Relaxed structures: CdZnIn4O8

In CdZnIn4O8, a fraction x of the In atoms was replaced by Al. Every composition used one cell of 14 atoms with 4 of these sites, and the atoms and the lattice relaxed.

CdZnIn4O8 (R3m), relaxed in optPBE-vdW (VASP):
{"group": "R3m", "cell": {"a": 6.558, "c": 15.684}, "sites": [["Cd", "3a", 0, 0, 0.0001], ["In", "3a", 0, 0, 0.7585], ["In", "9b", 0.0041, 0.502, 0.8802], ["O", "3a", 0, 0, 0.1404], ["O", "3a", 0, 0, 0.6223], ["O", "9b", 0.0253, 0.5126, 0.1329], ["O", "9b", 0.1855, 0.371, 0.96], ["Zn", "3a", 0, 0, 0.3768]]}

CdZnIn4O8 (R3m), relaxed in LDA (SIESTA):
{"group": "R3m", "cell": {"a": 6.422, "c": 15.303}, "sites": [["Cd", "3a", 0, 0, 0.9994], ["In", "3a", 0, 0, 0.7588], ["In", "9b", 0.0039, 0.5019, 0.8802], ["O", "3a", 0, 0, 0.1398], ["O", "3a", 0, 0, 0.6219], ["O", "9b", 0.0283, 0.5141, 0.1318], ["O", "9b", 0.1857, 0.3714, 0.9613], ["Zn", "3a", 0, 0, 0.3775]]}

CdZnAlIn3O8 (R3m), relaxed in PBEsol (our DFT code):
{"group": "R3m", "cell": {"a": 6.357, "c": 14.923}, "sites": [["Al", "3a", 0, 0, 0.7579], ["Cd", "3a", 0, 0, 0.9951], ["In", "9b", 0.0025, 0.5012, 0.8788], ["O", "3a", 0, 0, 0.1381], ["O", "3a", 0, 0, 0.6324], ["O", "9b", 0.1725, 0.345, 0.4647], ["O", "9b", 0.1866, 0.3733, 0.9622], ["Zn", "3a", 0, 0, 0.3768]]}

CdZnAlIn3O8 (R3m), relaxed in r2SCAN (our DFT code):
{"group": "R3m", "cell": {"a": 6.36, "c": 14.93}, "sites": [["Al", "3a", 0, 0, 0.7577], ["Cd", "3a", 0, 0, 0.9954], ["In", "9b", 0.0025, 0.5013, 0.8787], ["O", "3a", 0, 0, 0.1386], ["O", "3a", 0, 0, 0.6326], ["O", "9b", 0.1732, 0.3465, 0.4649], ["O", "9b", 0.1869, 0.3738, 0.9619], ["Zn", "3a", 0, 0, 0.3763]]}

CdZnAlIn3O8 (R3m), relaxed in optPBE-vdW (VASP):
{"group": "R3m", "cell": {"a": 6.453, "c": 15.183}, "sites": [["Al", "3a", 0, 0, 0.7578], ["Cd", "3a", 0, 0, 0.9958], ["In", "9b", 0.0027, 0.5014, 0.8788], ["O", "3a", 0, 0, 0.1387], ["O", "3a", 0, 0, 0.6332], ["O", "9b", 0.1738, 0.3476, 0.4648], ["O", "9b", 0.1868, 0.3735, 0.9617], ["Zn", "3a", 0, 0, 0.3761]]}

CdZnAlIn3O8 (R3m), relaxed in r2SCAN+rVV10 (our DFT code):
{"group": "R3m", "cell": {"a": 6.345, "c": 14.869}, "sites": [["Al", "3a", 0, 0, 0.7576], ["Cd", "3a", 0, 0, 0.9949], ["In", "9b", 0.0025, 0.5012, 0.8787], ["O", "3a", 0, 0, 0.1384], ["O", "3a", 0, 0, 0.6324], ["O", "9b", 0.1731, 0.3462, 0.4648], ["O", "9b", 0.1869, 0.3739, 0.9622], ["Zn", "3a", 0, 0, 0.3769]]}

CdZnAlIn3O8 (R3m), relaxed in LDA (SIESTA):
{"group": "R3m", "cell": {"a": 6.323, "c": 14.815}, "sites": [["Al", "3a", 0, 0, 0.7576], ["Cd", "3a", 0, 0, 0.9945], ["In", "9b", 0.0025, 0.5013, 0.8789], ["O", "3a", 0, 0, 0.1378], ["O", "3a", 0, 0, 0.6316], ["O", "9b", 0.1712, 0.3425, 0.464], ["O", "9b", 0.187, 0.3741, 0.9631], ["Zn", "3a", 0, 0, 0.3778]]}

CdZnAl2In2O8 (Cm), relaxed in PBEsol (our DFT code):
{"group": "Cm", "cell": {"a": 10.426, "b": 6.235, "c": 6.094, "beta": 124.5}, "sites": [["Al", "2a", 0.1264, 0.5, 0.8945], ["Al", "2a", 0.2464, 0, 0.7663], ["Cd", "2a", 0.0034, 0, 0.0021], ["In", "4b", 0.3713, 0.2519, 0.381], ["O", "2a", 0.3441, 0.5, 0.1137], ["O", "2a", 0.3477, 0.5, 0.5861], ["O", "2a", 0.3706, 0, 0.1312], ["O", "2a", 0.3814, 0, 0.6513], ["O", "4b", 0.1252, 0.2918, 0.1149], ["O", "4b", 0.1263, 0.2537, 0.656], ["Zn", "2a", 0.1173, 0.5, 0.3683]]}

CdZnAl2In2O8 (Cm), relaxed in r2SCAN (our DFT code):
{"group": "Cm", "cell": {"a": 10.433, "b": 6.242, "c": 6.096, "beta": 124.6}, "sites": [["Al", "2a", 0.126, 0.5, 0.8974], ["Al", "2a", 0.2468, 0, 0.7662], ["Cd", "2a", 0.0026, 0, 0.0027], ["In", "4b", 0.3715, 0.2518, 0.3807], ["O", "2a", 0.3426, 0.5, 0.1131], ["O", "2a", 0.3486, 0.5, 0.5852], ["O", "2a", 0.3698, 0, 0.1302], ["O", "2a", 0.3814, 0, 0.651], ["O", "4b", 0.1254, 0.2921, 0.1152], ["O", "4b", 0.1263, 0.252, 0.6548], ["Zn", "2a", 0.1184, 0.5, 0.3701]]}

CdZnAl2In2O8 (Cm), relaxed in optPBE-vdW (VASP):
{"group": "Cm", "cell": {"a": 10.587, "b": 6.327, "c": 6.195, "beta": 124.69}, "sites": [["Al", "2a", 0.1261, 0.5, 0.8978], ["Al", "2a", 0.2467, 0, 0.7664], ["Cd", "2a", 0.0021, 0, 0.0026], ["In", "4b", 0.3717, 0.252, 0.3809], ["O", "2a", 0.3421, 0.5, 0.1124], ["O", "2a", 0.3485, 0.5, 0.5849], ["O", "2a", 0.3696, 0, 0.1295], ["O", "2a", 0.3817, 0, 0.6525], ["O", "4b", 0.1254, 0.2921, 0.114], ["O", "4b", 0.1268, 0.2513, 0.6561], ["Zn", "2a", 0.1182, 0.5, 0.3692]]}

CdZnAl2In2O8 (Cm), relaxed in r2SCAN+rVV10 (our DFT code):
{"group": "Cm", "cell": {"a": 10.404, "b": 6.228, "c": 6.071, "beta": 124.51}, "sites": [["Al", "2a", 0.1258, 0.5, 0.8963], ["Al", "2a", 0.2466, 0, 0.7655], ["Cd", "2a", 0.0036, 0, 0.0041], ["In", "4b", 0.3714, 0.2518, 0.3805], ["O", "2a", 0.3426, 0.5, 0.1123], ["O", "2a", 0.3489, 0.5, 0.5864], ["O", "2a", 0.3696, 0, 0.1298], ["O", "2a", 0.3814, 0, 0.6507], ["O", "4b", 0.1252, 0.2923, 0.1156], ["O", "4b", 0.1262, 0.2525, 0.6543], ["Zn", "2a", 0.1185, 0.5, 0.3716]]}

CdZnAl2In2O8 (Cm), relaxed in LDA (SIESTA):
{"group": "Cm", "cell": {"a": 10.345, "b": 6.197, "c": 6.045, "beta": 124.35}, "sites": [["Al", "2a", 0.1258, 0.5, 0.8913], ["Al", "2a", 0.2469, 0, 0.7669], ["Cd", "2a", 0.0041, 0, 0.0013], ["In", "4b", 0.3709, 0.2522, 0.3806], ["O", "2a", 0.3441, 0.5, 0.1127], ["O", "2a", 0.3459, 0.5, 0.5859], ["O", "2a", 0.3719, 0, 0.1333], ["O", "2a", 0.3837, 0, 0.6535], ["O", "4b", 0.1243, 0.2928, 0.1146], ["O", "4b", 0.1268, 0.2562, 0.6574], ["Zn", "2a", 0.1162, 0.5, 0.3673]]}

CdZnAl3InO8 (Cm), relaxed in PBEsol (our DFT code):
{"group": "Cm", "cell": {"a": 10.332, "b": 5.929, "c": 6.009, "beta": 124.25}, "sites": [["Al", "2a", 0.2368, 0, 0.7489], ["Al", "4b", 0.3686, 0.2594, 0.377], ["Cd", "2a", 0.4954, 0.5, 0.9949], ["In", "2a", 0.1199, 0.5, 0.8822], ["O", "2a", 0.3632, 0, 0.1359], ["O", "2a", 0.3633, 0, 0.6088], ["O", "2a", 0.3639, 0.5, 0.5778], ["O", "2a", 0.3692, 0.5, 0.1715], ["O", "4b", 0.1025, 0.2437, 0.6106], ["O", "4b", 0.1537, 0.2665, 0.1717], ["Zn", "2a", 0.1212, 0.5, 0.3788]]}

CdZnAl3InO8 (Cm), relaxed in r2SCAN (our DFT code):
{"group": "Cm", "cell": {"a": 10.332, "b": 5.928, "c": 6.016, "beta": 124.37}, "sites": [["Al", "2a", 0.2366, 0, 0.7481], ["Al", "4b", 0.3683, 0.2608, 0.3771], ["Cd", "2a", 0.4954, 0.5, 0.9961], ["In", "2a", 0.1198, 0.5, 0.8817], ["O", "2a", 0.3631, 0, 0.1344], ["O", "2a", 0.3633, 0, 0.6098], ["O", "2a", 0.3641, 0.5, 0.5776], ["O", "2a", 0.3689, 0.5, 0.1724], ["O", "4b", 0.1027, 0.2434, 0.6112], ["O", "4b", 0.1544, 0.267, 0.1714], ["Zn", "2a", 0.1207, 0.5, 0.3775]]}

CdZnAl3InO8 (Cm), relaxed in optPBE-vdW (VASP):
{"group": "Cm", "cell": {"a": 10.478, "b": 6.012, "c": 6.101, "beta": 124.46}, "sites": [["Al", "2a", 0.2364, 0, 0.7484], ["Al", "4b", 0.3685, 0.2612, 0.3772], ["Cd", "2a", 0.4952, 0.5, 0.996], ["In", "2a", 0.1196, 0.5, 0.8817], ["O", "2a", 0.3626, 0, 0.1341], ["O", "2a", 0.3627, 0, 0.6098], ["O", "2a", 0.3646, 0.5, 0.577], ["O", "2a", 0.3693, 0.5, 0.1733], ["O", "4b", 0.1024, 0.2427, 0.6112], ["O", "4b", 0.1551, 0.2667, 0.1717], ["Zn", "2a", 0.1205, 0.5, 0.3768]]}

CdZnAl3InO8 (Cm), relaxed in r2SCAN+rVV10 (our DFT code):
{"group": "Cm", "cell": {"a": 10.308, "b": 5.91, "c": 6.003, "beta": 124.31}, "sites": [["Al", "2a", 0.2369, 0, 0.7483], ["Al", "4b", 0.3684, 0.26, 0.3771], ["Cd", "2a", 0.4947, 0.5, 0.995], ["In", "2a", 0.1199, 0.5, 0.882], ["O", "2a", 0.3634, 0, 0.1348], ["O", "2a", 0.3635, 0, 0.6097], ["O", "2a", 0.3637, 0.5, 0.5773], ["O", "2a", 0.369, 0.5, 0.1724], ["O", "4b", 0.1029, 0.2434, 0.6113], ["O", "4b", 0.1542, 0.2664, 0.1716], ["Zn", "2a", 0.1206, 0.5, 0.3779]]}

CdZnAl3InO8 (Cm), relaxed in LDA (SIESTA):
{"group": "Cm", "cell": {"a": 10.259, "b": 5.875, "c": 5.961, "beta": 124.05}, "sites": [["Al", "2a", 0.2366, 0, 0.7476], ["Al", "4b", 0.3689, 0.2577, 0.3769], ["Cd", "2a", 0.4954, 0.5, 0.9939], ["In", "2a", 0.1202, 0.5, 0.8834], ["O", "2a", 0.3633, 0, 0.6057], ["O", "2a", 0.3634, 0, 0.137], ["O", "2a", 0.3636, 0.5, 0.5776], ["O", "2a", 0.3695, 0.5, 0.1719], ["O", "4b", 0.1012, 0.2441, 0.608], ["O", "4b", 0.1541, 0.2659, 0.1744], ["Zn", "2a", 0.1223, 0.5, 0.3814]]}

CdZnAl4O8 (R3m), relaxed in HSE06 (our DFT code):
{"group": "R3m", "cell": {"a": 5.79, "c": 14.543}, "sites": [["Al", "3a", 0, 0, 0.7606], ["Al", "9b", 0.0092, 0.5046, 0.8804], ["Cd", "3a", 0, 0, 0.0056], ["O", "3a", 0, 0, 0.1466], ["O", "3a", 0, 0, 0.6257], ["O", "9b", 0.0103, 0.5051, 0.1389], ["O", "9b", 0.187, 0.3739, 0.9477], ["Zn", "3a", 0, 0, 0.3777]]}

CdZnAl4O8 (R3m), relaxed in optPBE-vdW (VASP):
{"group": "R3m", "cell": {"a": 5.866, "c": 14.757}, "sites": [["Al", "3a", 0, 0, 0.2393], ["Al", "9b", 0.171, 0.342, 0.4529], ["Cd", "3a", 0, 0, 0.9937], ["O", "3a", 0, 0, 0.3746], ["O", "3a", 0, 0, 0.8528], ["O", "9b", 0.0407, 0.5203, 0.3861], ["O", "9b", 0.1717, 0.3433, 0.1943], ["Zn", "3a", 0, 0, 0.6224]]}

CdZnAl4O8 (R3m), relaxed in r2SCAN+rVV10 (our DFT code):
{"group": "R3m", "cell": {"a": 5.781, "c": 14.527}, "sites": [["Al", "3a", 0, 0, 0.24], ["Al", "9b", 0.1708, 0.3416, 0.4529], ["Cd", "3a", 0, 0, 0.9936], ["O", "3a", 0, 0, 0.3747], ["O", "3a", 0, 0, 0.8529], ["O", "9b", 0.0404, 0.5202, 0.3855], ["O", "9b", 0.1719, 0.3437, 0.1947], ["Zn", "3a", 0, 0, 0.6222]]}

CdZnAl4O8 (R3m), relaxed in LDA (SIESTA):
{"group": "R3m", "cell": {"a": 5.756, "c": 14.426}, "sites": [["Al", "3a", 0, 0, 0.2401], ["Al", "9b", 0.1701, 0.3402, 0.4531], ["Cd", "3a", 0, 0, 0.994], ["O", "3a", 0, 0, 0.3754], ["O", "3a", 0, 0, 0.8532], ["O", "9b", 0.0404, 0.5202, 0.3852], ["O", "9b", 0.1727, 0.3454, 0.1943], ["Zn", "3a", 0, 0, 0.6223]]}
